Relaxed structures: Cd3Hg2S2Se3

The amount of Zn in Cd3Hg2S2Se3 was varied, by putting it in place of one Cd atom (site 1 of 3) in cells of 30 and 20 atoms. In each cell the atoms and the lattice relaxed.

Cd3Hg2S2Se3 (R3m), relaxed in HSE06:
{"group": "R3m", "cell": {"a": 4.281, "c": 52.449}, "sites": [["Cd", "3a", 0, 0, 0.0002], ["Cd", "3a", 0, 0, 0.2013], ["Cd", "3a", 0, 0, 0.4021], ["Hg", "3a", 0, 0, 0.5978], ["Hg", "3a", 0, 0, 0.7987], ["S", "3a", 0, 0, 0.5489], ["S", "3a", 0, 0, 0.7498], ["Se", "3a", 0, 0, 0.1504], ["Se", "3a", 0, 0, 0.3513], ["Se", "3a", 0, 0, 0.9495]]}

Cd3Hg2S2Se3 (R3m), relaxed in PBEsol:
{"group": "R3m", "cell": {"a": 4.241, "c": 51.976}, "sites": [["Cd", "3a", 0, 0, 0.5978], ["Cd", "3a", 0, 0, 0.7987], ["Cd", "3a", 0, 0, 0.9997], ["Hg", "3a", 0, 0, 0.2014], ["Hg", "3a", 0, 0, 0.4023], ["S", "3a", 0, 0, 0.2503], ["S", "3a", 0, 0, 0.4512], ["Se", "3a", 0, 0, 0.0503], ["Se", "3a", 0, 0, 0.6487], ["Se", "3a", 0, 0, 0.8495]]}

Cd3Hg2S2Se3 (R3m), relaxed in r2SCAN:
{"group": "R3m", "cell": {"a": 4.278, "c": 52.42}, "sites": [["Cd", "3a", 0, 0, 0.0003], ["Cd", "3a", 0, 0, 0.2013], ["Cd", "3a", 0, 0, 0.4021], ["Hg", "3a", 0, 0, 0.5977], ["Hg", "3a", 0, 0, 0.7986], ["S", "3a", 0, 0, 0.5488], ["S", "3a", 0, 0, 0.7496], ["Se", "3a", 0, 0, 0.1505], ["Se", "3a", 0, 0, 0.3513], ["Se", "3a", 0, 0, 0.9497]]}

Cd3Hg2S2Se3 (R3m), relaxed in HISS:
{"group": "R3m", "cell": {"a": 4.253, "c": 52.12}, "sites": [["Cd", "3a", 0, 0, 0.5978], ["Cd", "3a", 0, 0, 0.7987], ["Cd", "3a", 0, 0, 0.9998], ["Hg", "3a", 0, 0, 0.2013], ["Hg", "3a", 0, 0, 0.4022], ["S", "3a", 0, 0, 0.2501], ["S", "3a", 0, 0, 0.4511], ["Se", "3a", 0, 0, 0.0506], ["Se", "3a", 0, 0, 0.6487], ["Se", "3a", 0, 0, 0.8497]]}

Zn substituting for Cd (site 1 of 3) in Cd3Hg2S2Se3 (R3m), 11.1% Zn, relaxed in HSE06:
30
Lattice="0 7.3808 -0.0019 -6.3914 3.6904 -0.001 0 -2.4648 17.3808" pbc="T T T"
Se -4.261 7.381 2.461
Se -0.001 -0.002 2.627
Se -2.129 3.689 2.626
Hg -4.261 2.423 3.543
Hg -6.356 6.168 3.543
Hg -2.166 6.168 3.543
S -4.261 2.449 6.105
S -6.381 6.154 6.105
S -2.141 6.154 6.105
Cd -2.124 1.233 6.866
Cd -4.261 4.911 6.876
Cd -0.007 4.923 6.865
Se -2.128 1.229 9.533
Se -4.261 4.914 9.545
Se -0.003 4.919 9.532
Hg -0.004 -0.005 10.52
Hg -2.126 3.685 10.519
Hg -4.261 7.383 10.505
S -0.015 -0.013 13.079
S -2.116 3.678 13.079
S -4.261 7.394 13.07
Cd -4.261 2.475 13.845
Cd -6.372 6.138 13.843
Cd -2.15 6.138 13.843
Se -4.261 2.578 16.513
Se -6.286 6.086 16.511
Se -2.236 6.086 16.511
Zn -4.261 4.917 17.342
Cd -2.13 1.226 17.36
Cd 0 4.917 17.359

Zn substituting for Cd (site 1 of 3) in Cd3Hg2S2Se3 (R3m), 11.1% Zn, relaxed in PBEsol:
30
Lattice="0 7.3116 -0.0038 -6.33 3.6558 -0.0019 0 -2.4461 17.2393" pbc="T T T"
Se -4.22 7.312 2.419
Se -0.002 -0.003 2.595
Se -2.108 3.653 2.593
Hg -4.22 2.396 3.52
Hg -6.291 6.111 3.518
Hg -2.15 6.111 3.518
S -4.22 2.424 6.059
S -6.318 6.095 6.057
S -2.122 6.095 6.057
Cd -2.102 1.22 6.805
Cd -4.22 4.862 6.816
Cd -0.008 4.876 6.803
Se -2.106 1.215 9.446
Se -0.004 4.871 9.444
Se -4.22 4.864 9.459
Hg -0.005 -0.008 10.448
Hg -2.105 3.648 10.447
Hg -4.22 7.311 10.427
S -0.016 -0.017 12.983
S -2.095 3.639 12.981
S -4.22 7.322 12.968
Cd -4.22 2.447 13.733
Cd -6.31 6.077 13.731
Cd -2.13 6.077 13.731
Se -4.22 2.555 16.377
Se -6.22 6.022 16.375
Se -2.22 6.022 16.375
Cd -2.11 1.211 17.209
Zn -4.22 4.866 17.193
Cd 0 4.867 17.207

Zn substituting for Cd (site 1 of 3) in Cd3Hg2S2Se3 (R3m), 11.1% Zn, relaxed in r2SCAN:
30
Lattice="0 7.3722 -0.0026 -6.3837 3.6861 -0.0013 0 -2.4636 17.3695" pbc="T T T"
Se -4.256 7.373 2.428
Se -0.002 -0.003 2.618
Se -2.126 3.684 2.617
Hg -4.256 2.412 3.541
Hg -6.339 6.164 3.54
Hg -2.173 6.164 3.54
S -4.256 2.445 6.105
S -6.371 6.147 6.104
S -2.141 6.147 6.104
Cd -2.119 1.232 6.856
Cd -4.256 4.903 6.869
Cd -0.009 4.918 6.854
Se -2.123 1.227 9.518
Se -4.256 4.906 9.533
Se -0.004 4.914 9.517
Hg -0.006 -0.007 10.525
Hg -2.122 3.679 10.524
Hg -4.256 7.375 10.501
S -0.016 -0.015 13.085
S -2.112 3.671 13.084
S -4.256 7.386 13.069
Cd -4.256 2.47 13.839
Cd -6.362 6.129 13.838
Cd -2.15 6.129 13.838
Se -4.256 2.582 16.505
Se -6.27 6.073 16.503
Se -2.241 6.073 16.503
Cd -2.127 1.224 17.344
Zn -4.256 4.909 17.318
Cd 0 4.91 17.343

Zn substituting for Cd (site 1 of 3) in Cd3Hg2S2Se3 (R3m), 11.1% Zn, relaxed in HISS:
30
Lattice="0 7.3347 -0.0001 -6.3512 3.6674 -0.0001 0 -2.4452 17.2685" pbc="T T T"
Se -4.234 7.336 2.45
Se -0.001 -0.001 2.613
Se -2.116 3.667 2.613
Hg -4.234 2.407 3.52
Hg -6.316 6.13 3.521
Hg -2.153 6.13 3.521
S -4.234 2.436 6.064
S -6.34 6.117 6.064
S -2.128 6.117 6.064
Cd -2.11 1.227 6.822
Cd -4.234 4.882 6.833
Cd -0.007 4.894 6.822
Se -2.114 1.224 9.474
Se -4.234 4.886 9.487
Se -0.003 4.891 9.474
Hg -4.234 7.339 10.439
Hg -0.004 -0.004 10.451
Hg -2.113 3.664 10.451
S -0.015 -0.008 12.992
S -2.102 3.659 12.992
S -4.234 7.352 12.984
Cd -4.234 2.463 13.756
Cd -6.332 6.103 13.755
Cd -2.136 6.103 13.755
Se -4.234 2.567 16.408
Se -6.245 6.051 16.408
Se -2.224 6.051 16.408
Cd -2.117 1.222 17.25
Zn -4.234 4.89 17.235
Cd 0 4.889 17.25

Zn substituting for Cd (site 1 of 3) in Cd3Hg2S2Se3 (R3m), 16.7% Zn, relaxed in HSE06:
20
Lattice="-2.1244 3.6795 0 2.1244 3.6795 0 0 -2.453 -34.7493" pbc="T T T"
Se 0 4.906 -32.308
Hg 0 0 -31.328
S 0 0 -28.771
Cd 0 2.453 -27.994
Se 0 2.453 -25.33
Hg 0 4.906 -24.337
S 0 4.906 -21.781
Cd 0 0 -21.002
Se 0 0 -18.339
Cd 0 2.453 -17.381
Se 0 2.453 -14.727
Hg 0 4.906 -13.733
S 0 4.906 -11.176
Cd 0 0 -10.399
Se 0 0 -7.735
Hg 0 2.453 -6.743
S 0 2.453 -4.187
Cd 0 4.906 -3.403
Se 0 4.906 -0.732
Zn 0 0 -0.026

Zn substituting for Cd (site 1 of 3) in Cd3Hg2S2Se3 (R3m), 16.7% Zn, relaxed in PBEsol:
20
Lattice="-2.1041 3.6444 0 2.1041 3.6444 0 0 -2.4296 -34.4523" pbc="T T T"
Se 0 4.859 -32.051
Hg 0 0 -31.061
S 0 0 -28.527
Cd 0 2.43 -27.764
Se 0 2.43 -25.126
Hg 0 4.859 -24.124
S 0 4.859 -21.591
Cd 0 0 -20.826
Se 0 0 -18.188
Cd 0 2.43 -17.235
Se 0 2.43 -14.61
Hg 0 4.859 -13.605
S 0 4.859 -11.072
Cd 0 0 -10.308
Se 0 0 -7.671
Hg 0 2.43 -6.668
S 0 2.43 -4.136
Cd 0 4.859 -3.364
Se 0 4.859 -0.718
Zn 0 0 -0.038

Zn substituting for Cd (site 1 of 3) in Cd3Hg2S2Se3 (R3m), 16.7% Zn, relaxed in r2SCAN:
20
Lattice="-2.1208 3.6734 0 2.1208 3.6734 0 0 -2.4489 -34.7501" pbc="T T T"
Se 0 4.898 -32.333
Hg 0 0 -31.335
S 0 0 -28.777
Cd 0 2.449 -28.005
Se 0 2.449 -25.347
Hg 0 4.898 -24.334
S 0 4.898 -21.778
Cd 0 0 -21.004
Se 0 0 -18.346
Cd 0 2.449 -17.384
Se 0 2.449 -14.737
Hg 0 4.898 -13.723
S 0 4.898 -11.167
Cd 0 0 -10.395
Se 0 0 -7.736
Hg 0 2.449 -6.724
S 0 2.449 -4.168
Cd 0 4.898 -3.39
Se 0 4.898 -0.722
Zn 0 0 -0.033

Zn substituting for Cd (site 1 of 3) in Cd3Hg2S2Se3 (R3m), 16.7% Zn, relaxed in HISS:
20
Lattice="-2.1101 3.6547 0 2.1101 3.6547 0 0 -2.4365 -34.5401" pbc="T T T"
Se 0 4.873 -32.111
Hg 0 0 -31.141
S 0 0 -28.601
Cd 0 2.436 -27.827
Se 0 2.436 -25.177
Hg 0 4.873 -24.192
S 0 4.873 -21.654
Cd 0 0 -20.878
Se 0 0 -18.229
Cd 0 2.436 -17.274
Se 0 2.436 -14.634
Hg 0 4.873 -13.649
S 0 4.873 -11.11
Cd 0 0 -10.336
Se 0 0 -7.686
Hg 0 2.436 -6.702
S 0 2.436 -4.163
Cd 0 4.873 -3.383
Se 0 4.873 -0.726
Zn 0 0 -0.024
